Relaxed structures: BiSbS3

In BiSbS3, a fraction x of the Bi atoms was replaced by As. Every composition used one cell of 10 atoms with 2 of these sites, and the atoms and the lattice relaxed.

BiSbS3 (C2/m), relaxed in LDA (CP2K) (doubtful: it relaxed to a cell whose proportions differ from the given one's by over 8%):
{"group": "C2/m", "cell": {"a": 14.239, "b": 3.846, "c": 8.579, "beta": 95.15}, "sites": [["Bi", "4i", 0.0175, 0, 0.7896], ["S", "4i", 0.0708, 0.5, 0.3687], ["S", "4i", 0.1465, 0.5, 0.9941], ["S", "4i", 0.1683, 0, 0.6331], ["Sb", "4i", 0.2364, 0, 0.2066]]}

BiAsSb2S6 (Cm), relaxed in rVV10 (our DFT code):
{"group": "Cm", "cell": {"a": 14.618, "b": 3.835, "c": 9.065, "beta": 95.05}, "sites": [["As", "2a", 0.4765, 0.5, 0.2212], ["Bi", "2a", 0.015, 0, 0.8008], ["S", "2a", 0.0548, 0.5, 0.341], ["S", "2a", 0.1505, 0.5, 0.9979], ["S", "2a", 0.1641, 0, 0.6468], ["S", "2a", 0.3445, 0.5, 0.3513], ["S", "2a", 0.3584, 0, 0.0049], ["S", "2a", 0.4308, 0, 0.6434], ["Sb", "2a", 0.244, 0, 0.194], ["Sb", "2a", 0.2615, 0.5, 0.7987]]}

BiAsSb2S6 (Cm), relaxed in LDA (CP2K) (doubtful: it relaxed to a cell whose proportions differ from the given one's by over 8%):
{"group": "Cm", "cell": {"a": 14.149, "b": 3.742, "c": 8.482, "beta": 94.42}, "sites": [["As", "2a", 0.4708, 0.5, 0.215], ["Bi", "2a", 0.0194, 0, 0.8002], ["S", "2a", 0.0522, 0.5, 0.3402], ["S", "2a", 0.1503, 0.5, 0.9996], ["S", "2a", 0.1687, 0, 0.6325], ["S", "2a", 0.3409, 0.5, 0.3675], ["S", "2a", 0.3592, 0, 0.0102], ["S", "2a", 0.4325, 0, 0.6335], ["Sb", "2a", 0.2376, 0, 0.2075], ["Sb", "2a", 0.2684, 0.5, 0.7939]]}

AsSbS3 (C2/m), relaxed in rVV10 (our DFT code):
{"group": "C2/m", "cell": {"a": 14.098, "b": 3.741, "c": 9.24, "beta": 95.72}, "sites": [["As", "4i", 0.0225, 0, 0.777], ["S", "4i", 0.0598, 0.5, 0.3464], ["S", "4i", 0.1412, 0.5, 0.992], ["S", "4i", 0.1582, 0, 0.6513], ["Sb", "4i", 0.2353, 0, 0.187]]}

AsSbS3 (C2/m), relaxed in LDA (CP2K):
{"group": "C2/m", "cell": {"a": 13.423, "b": 3.654, "c": 8.719, "beta": 95.59}, "sites": [["As", "4i", 0.0254, 0, 0.7792], ["S", "4i", 0.0596, 0.5, 0.3531], ["S", "4i", 0.1365, 0.5, 0.9856], ["S", "4i", 0.1626, 0, 0.6388], ["Sb", "4i", 0.2291, 0, 0.1934]]}
